Relaxed structures: Nb5Pd4As4

Films of Nb5Pd4As4 with (110) faces were cut to different thicknesses. Each has the bulk's composition, and bare surfaces. The in-plane lattice was held at the bulk's, and all atoms relaxed.

Nb5Pd4As4 (I4/m), relaxed in r2SCAN:
{"group": "I4/m", "cell": {"a": 10.552, "c": 3.778}, "sites": [["As", "8h", 0.0659, 0.2444, 0], ["Nb", "2a", 0, 0, 0], ["Nb", "8h", 0.1179, 0.8119, 0.5], ["Pd", "8h", 0.0963, 0.3888, 0.5]]}

Nb5Pd4As4 (I4/m), relaxed in PBEsol:
{"group": "I4/m", "cell": {"a": 10.447, "c": 3.765}, "sites": [["As", "8h", 0.0656, 0.244, 0], ["Nb", "2a", 0, 0, 0], ["Nb", "8h", 0.1192, 0.8103, 0.5], ["Pd", "8h", 0.0945, 0.3888, 0.5]]}

The (110) surface of Nb5Pd4As4 (I4/m), 7.4 Å film, relaxed in r2SCAN:
13
Lattice="3.7786 0 0 -1.8893 7.4617 0 0 0 20.1409" pbc="T T F"
Pd 1.889 5.161 6.668
As 0 6.187 7.684
Pd 0 3.539 7.827
Nb 0 0.528 8.123
As 1.889 2.343 8.706
Nb 1.889 5.085 9.531
Nb 1.889 0 10.07
Nb 0 2.376 10.61
As 0 5.118 11.435
Nb 1.889 6.934 12.018
Pd 1.889 3.923 12.314
As 1.889 1.275 12.457
Pd 0 2.301 13.473

The (110) surface of Nb5Pd4As4 (I4/m), 7.4 Å film, relaxed in PBEsol:
13
Lattice="3.765 0 0 -1.8825 7.3871 0 0 0 20.1409" pbc="T T F"
Pd 1.883 5.108 6.705
As 0 6.123 7.707
Pd 0 3.497 7.843
Nb 0 0.523 8.119
As 1.883 2.316 8.716
Nb 1.883 5.029 9.536
Nb 1.883 0 10.07
Nb 0 2.358 10.605
As 0 5.071 11.425
Nb 1.883 6.864 12.022
Pd 1.883 3.89 12.297
As 1.883 1.264 12.434
Pd 0 2.279 13.436

The (110) surface of Nb5Pd4As4 (I4/m), 14.8 Å film, relaxed in r2SCAN:
26
Lattice="3.7786 0 0 -1.8893 7.4617 0 0 0 27.5284" pbc="T T F"
Pd 1.889 5.137 6.636
As 0 6.139 7.666
Pd 0 3.509 7.793
Nb 0 0.493 8.068
As 1.889 2.287 8.625
Nb 1.889 5.039 9.499
Nb 0 7.415 10.054
Nb 0 2.313 10.54
As 0 5.095 11.342
As 1.889 1.321 12.333
Pd 1.889 3.837 12.27
Nb 1.889 6.911 12.293
Pd 0 2.141 13.661
Pd 0 5.321 13.868
Nb 1.889 0.55 15.236
As 1.889 6.14 15.195
Pd 1.889 3.625 15.258
As 0 2.367 16.186
Nb 0 5.148 16.989
Nb 0 0.047 17.474
Nb 1.889 2.422 18.029
As 1.889 5.175 18.903
Nb 0 6.968 19.46
Pd 0 3.953 19.736
As 0 1.323 19.862
Pd 1.889 2.325 20.893

The (110) surface of Nb5Pd4As4 (I4/m), 14.8 Å film, relaxed in PBEsol:
26
Lattice="3.765 0 0 -1.8825 7.3871 0 0 0 27.5284" pbc="T T F"
Pd 1.883 5.085 6.715
As 0 6.09 7.719
Pd 0 3.474 7.852
Nb 0 0.497 8.1
As 1.883 2.269 8.679
Nb 1.883 4.997 9.543
Nb 0 7.348 10.086
Nb 0 2.305 10.581
As 0 5.058 11.368
As 1.883 1.31 12.344
Pd 1.883 3.813 12.289
Nb 1.883 6.845 12.335
Pd 0 2.141 13.646
Pd 0 5.246 13.883
Nb 1.883 0.542 15.193
Pd 1.883 3.574 15.24
As 1.883 6.077 15.185
As 0 2.329 16.16
Nb 0 5.082 16.948
Nb 0 0.039 17.443
Nb 1.883 2.39 17.986
As 1.883 5.118 18.849
Nb 0 6.89 19.428
Pd 0 3.913 19.676
As 0 1.297 19.81
Pd 1.883 2.302 20.814

The (110) surface of Nb5Pd4As4 (I4/m), 22.2 Å film, relaxed in r2SCAN:
39
Lattice="3.7786 0 0 -1.8893 7.4617 0 0 0 34.9159" pbc="T T F"
Pd 1.889 5.137 6.593
As 0 6.14 7.626
Pd 0 3.513 7.761
Nb 0 0.496 8.027
As 1.889 2.288 8.585
Nb 1.889 5.049 9.459
Nb 0 7.416 10.013
Nb 0 2.313 10.505
As 0 5.1 11.306
Pd 1.889 3.837 12.224
As 1.889 1.323 12.288
Nb 1.889 6.919 12.261
Pd 0 2.155 13.614
Pd 0 5.298 13.832
As 1.889 6.133 15.14
Nb 1.889 0.537 15.188
Pd 1.889 3.622 15.264
As 0 2.32 16.124
Nb 0 5.17 16.94
Nb 0 0 17.458
Nb 1.889 2.292 17.975
As 1.889 5.142 18.791
Pd 0 3.84 19.652
Nb 0 6.924 19.728
As 0 1.328 19.776
Pd 1.889 2.163 21.083
Pd 1.889 5.307 21.302
As 0 6.138 22.628
Nb 0 0.543 22.655
Pd 0 3.624 22.692
As 1.889 2.361 23.61
Nb 1.889 5.148 24.411
Nb 1.889 0.045 24.903
Nb 0 2.412 25.457
As 0 5.173 26.331
Nb 1.889 6.965 26.889
Pd 1.889 3.949 27.155
As 1.889 1.322 27.29
Pd 0 2.325 28.323

The (110) surface of Nb5Pd4As4 (I4/m), 22.2 Å film, relaxed in PBEsol:
39
Lattice="3.765 0 0 -1.8825 7.3871 0 0 0 34.9159" pbc="T T F"
Pd 1.883 5.084 6.714
As 0 6.09 7.719
Pd 0 3.475 7.855
Nb 0 0.498 8.102
As 1.883 2.27 8.68
Nb 1.883 5.002 9.543
Nb 0 7.35 10.085
Nb 0 2.308 10.585
As 0 5.063 11.37
As 1.883 1.314 12.338
Pd 1.883 3.816 12.284
Nb 1.883 6.854 12.341
Pd 0 2.155 13.64
Pd 0 5.23 13.885
Nb 1.883 0.535 15.185
As 1.883 6.076 15.167
Pd 1.883 3.575 15.279
As 0 2.291 16.14
Nb 0 5.104 16.942
Nb 0 0 17.458
Nb 1.883 2.283 17.974
As 1.883 5.096 18.776
Pd 0 3.812 19.637
As 0 1.311 19.749
Nb 0 6.852 19.731
Pd 1.883 2.158 21.031
Pd 1.883 5.232 21.276
Nb 0 0.533 22.575
Pd 0 3.571 22.632
As 0 6.073 22.578
As 1.883 2.324 23.546
Nb 1.883 5.079 24.331
Nb 1.883 0.037 24.831
Nb 0 2.385 25.373
As 0 5.117 26.236
Nb 1.883 6.889 26.814
Pd 1.883 3.912 27.061
As 1.883 1.297 27.197
Pd 0 2.303 28.202
